Crystal record: AuCdVF6 (P-31c)

The starting structure is that of LiCdCoF6 (P-31c), with Co replaced by V, and Li replaced by Au.

Method
VASP relaxed the atoms and the lattice in PBE+U, with PBE PAW potentials (F, V_pv, Cd, Au), a 520 eV cutoff, Gaussian smearing of 0.05 eV, U = 3.25 eV on V d and 5×5×3 k-points along the computed cell's own vectors. r2SCAN was run once at that geometry, with no U, from the same starting spins. The spins are collinear and spin–orbit coupling is left out, so no moment has an orbital part. An atom's moment is the part within a sphere round it, so the atoms' moments needn't add up to the cell's. In a test, such moments on V to Ni lay typically 0.2 to 0.4 μB from measured ordered moments. In a test, a search of spin orders like the one below ended with antiparallel spins for three in four known antiferromagnets, and with parallel ones for seven in eight ferromagnets.

Computing times, on virtual CPUs of a shared Intel Xeon server
Method | k-points | Work | Runs | Total CPU time
PBE+U (VASP) | 5×5×3 | 1 cell of 18 atoms, relaxed | 4 | 72 min
r2SCAN (VASP) | 5×5×3 | 1 cell of 18 atoms, fixed geometry | 1 | 58 min
A total includes any relaxation, mostly from another method's geometry, and further runs for band edges, spin states, other properties or references, whose cells and meshes can differ.

A machine-learned potential finds that the relaxed structure, once disturbed, distorts and gains about 17 meV per atom or more. The PBE+U formation energy is against the pure elements, each relaxed by the same method but with no U on V. It includes the fitted corrections of Wang et al. (2021) that the Materials Project uses: −0.462 eV for each F and −1.700 eV for each V. In a test on known compounds, such values lay typically 0.05 eV per atom from measured enthalpies, and over 0.18 in one case of ten. It doesn't show whether the crystal is stable against other compounds.

Structure
The crystal is trigonal, P-31c (No. 163), with a = 5.770 Å, c = 9.362 Å. These and the sites are of the conventional cell, and the computed one has 18 atoms.

Element | Site | Position | Spin moment in PBE+U (μB) | Spin moment in r2SCAN (μB)
F | 12i | 0.3703, 0.0677, 0.1270 | 0.00 | 0.00
V | 2d | 2/3, 1/3, 1/4 | 1.89 | 1.91
Cd | 2b | 0, 0, 0 | 0.00 | 0.00
Au | 2c | 1/3, 2/3, 1/4 | 0.01 | −0.01

Results
Net spin moment of the 18-atom cell: PBE+U gives 4.00 μB, r2SCAN gives 4.00 μB
Formation energy: PBE+U gives −2.298 eV/atom
Volume: PBE+U gives 15.00 Å³ per atom

In PBE+U the state given has parallel spins, and a gap at the computed k-points. Its spins started with sizes of 3 μB on V. The crystal was first relaxed from a start with parallel spins, and one other pattern of signs was then tried at that geometry. The first state is the one given. The other had antiparallel spins that cancel, and lay within 1 meV per atom of V of it, above or below. So small a difference leaves the true order open. The relaxation kept the symmetry of the atoms and their starting spins. Any distortions of under 0.02 Å were then averaged out.